Relaxed structures: CuSeO4

In CuSeO4, one O atom in 32 (1-fold site) was replaced by N or Br. All runs used one cell of 48 atoms, in which the atoms and the lattice relaxed.

CuSeO4 (Pnma), spin-polarized, relaxed in PBEsol:
{"group": "Pnma", "cell": {"a": 8.837, "b": 6.671, "c": 5.0}, "sites": [["Cu", "4a", 0, 0, 0], ["O", "4c", 0.122, 0.75, 0.9169], ["O", "4c", 0.1268, 0.25, 0.7646], ["O", "8d", 0.1298, 0.04, 0.3014], ["Se", "4c", 0.1837, 0.25, 0.452]]}

CuSeO4 (Pnma), spin-polarized, relaxed in r2SCAN:
{"group": "Pnma", "cell": {"a": 8.826, "b": 6.73, "c": 4.989}, "sites": [["Cu", "4a", 0, 0, 0], ["O", "4c", 0.1242, 0.75, 0.9191], ["O", "4c", 0.1281, 0.25, 0.7602], ["O", "8d", 0.1302, 0.0437, 0.3001], ["Se", "4c", 0.1841, 0.25, 0.4499]]}

N substituting for O (1-fold site) in CuSeO4 (Pnma), 1 in 32, spin-polarized, relaxed in PBEsol:
48
Lattice="0.0049 6.6302 4.9622 0.0049 -6.6302 4.9622 8.8848 0 0.0086" pbc="T T T"
O 3.307 0.261 0.97
O 5.577 -1.658 1.39
O 7.774 0.243 1.536
O 5.563 1.64 2.079
Se 7.271 1.639 2.273
Cu 4.452 -3.319 2.493
Cu 4.452 0.004 2.493
Se 1.635 -1.658 2.698
O 3.342 -1.658 2.896
O 1.138 -3.056 3.441
O 1.138 -0.259 3.441
O 1.096 3.568 3.42
O 3.347 1.7 3.588
O 7.758 -4.962 3.845
O 7.758 1.646 3.845
O 5.553 3.578 4.042
O 5.551 -3.057 4.051
O 5.551 -0.258 4.051
O 7.754 -1.658 4.591
O 7.781 4.973 4.564
Se 6.037 -1.658 4.808
Se 6.069 4.973 4.773
Cu 0.009 -3.308 4.968
Cu 0.009 -0.007 4.968
Cu 0.006 3.316 4.957
Se 2.836 -4.984 5.156
Se 2.836 1.669 5.156
O 1.12 -4.973 5.346
O 1.12 1.658 5.346
O 3.301 -3.568 5.889
O 3.301 0.253 5.889
O 3.312 3.055 5.932
O 1.103 -1.658 6.078
O 1.141 4.973 6.09
O 7.745 -3.583 6.487
N 5.56 -1.658 6.523
O 7.745 0.268 6.487
O 7.779 3.072 6.499
O 5.568 1.675 7.042
Se 7.276 1.676 7.235
Cu 4.559 -3.222 7.323
Cu 4.559 -0.093 7.323
Se 1.603 -1.658 7.653
O 3.291 -1.658 7.846
O 1.101 -0.252 8.382
O 3.352 1.615 8.55
O 5.557 -0.263 9.004
Cu 0.011 -0.001 9.919

N substituting for O (1-fold site) in CuSeO4 (Pnma), 1 in 32, spin-polarized, relaxed in r2SCAN:
48
Lattice="-0.0048 6.6897 4.953 -0.0048 -6.6897 4.953 8.856 0 -0.0087" pbc="T T T"
O 3.283 0.283 1
O 5.567 -1.672 1.316
O 7.721 0.282 1.504
O 5.543 1.676 2.056
Se 7.235 1.674 2.232
Cu 4.426 -3.352 2.511
Cu 4.426 0.008 2.511
Se 1.635 -1.672 2.707
O 3.326 -1.672 2.895
O 1.149 -3.06 3.446
O 1.149 -0.284 3.446
O 1.1 3.626 3.439
O 3.308 1.731 3.624
O 7.709 -5.03 3.787
O 7.709 1.685 3.787
O 5.596 -3.07 3.991
O 5.596 -0.275 3.991
O 5.529 3.628 3.986
O 7.733 -1.672 4.542
O 7.725 5.017 4.536
Se 6.038 5.017 4.714
Se 6.019 -1.672 4.781
Cu 8.842 -6.687 4.942
Cu 8.846 -3.327 4.933
Cu 8.846 -0.018 4.933
Cu 8.842 3.342 4.942
Se 2.804 -5.038 5.174
Se 2.804 1.693 5.174
O 1.116 -5.014 5.34
O 1.116 1.669 5.34
O 3.284 -3.63 5.889
O 3.284 0.285 5.889
O 3.279 3.062 5.953
O 1.134 -1.672 6.108
O 1.146 5.017 6.107
O 7.705 -3.629 6.439
N 5.458 -1.672 6.398
O 7.705 0.285 6.439
O 7.716 3.063 6.457
O 5.538 1.669 7.009
Se 7.23 1.671 7.185
Cu 4.508 -3.278 7.319
Cu 4.508 -0.066 7.319
Se 1.597 -1.672 7.667
O 3.274 -1.672 7.854
O 1.095 -0.281 8.392
O 3.303 1.614 8.577
O 5.524 -0.283 8.939

Br substituting for O (1-fold site) in CuSeO4 (Pnma), 1 in 32, spin-polarized, relaxed in PBEsol (doubtful):
48
Lattice="-0.0378 6.9501 5.2387 -0.0378 -6.9501 5.2387 8.774 0 -0.0615" pbc="T T T"
O 3.006 0.228 1.232
O 7.415 0.362 1.221
O 0.933 -1.738 1.724
Se 7.081 1.779 2.043
O 5.349 1.733 2.127
Cu 4.465 -0.062 2.405
Cu 4.188 3.275 2.89
O 3.469 -1.738 3.005
Se 1.737 -1.738 3.135
O 7.807 1.843 3.492
O 5.904 -3.133 3.624
O 5.904 -0.342 3.624
O 1.227 3.814 3.917
O 1.472 -3.129 4.024
O 1.472 -0.346 4.024
O 5.636 3.804 4.016
O 3.428 -5.199 4.27
O 3.428 1.724 4.27
Se 6.264 -1.738 4.426
O 7.951 -1.738 4.684
Se 5.984 5.213 4.83
O 7.719 5.213 4.806
Cu 8.69 3.482 5.167
Cu 0.077 -3.488 5.257
Cu 0.077 0.013 5.257
O 0.908 -5.268 5.589
O 0.908 1.793 5.589
Se 2.648 -5.28 5.708
Se 2.648 1.805 5.708
O 7.357 -3.819 6.344
O 7.357 0.344 6.344
O 5.317 5.213 6.327
Br 4.947 -1.738 6.354
O 7.377 3.113 6.459
O 2.968 3.247 6.47
O 2.889 -3.97 6.703
O 2.889 0.495 6.703
O 0.895 -1.738 6.821
Se 7.043 1.696 7.282
O 5.312 1.742 7.366
Cu 4.427 3.537 7.643
Cu 4.15 0.2 8.129
Se 1.534 -1.738 8.319
O 3.258 -1.738 8.347
O 7.769 1.632 8.731
O 1.189 -0.339 9.156
O 5.598 -0.329 9.255
Cu 8.652 -0.007 10.406
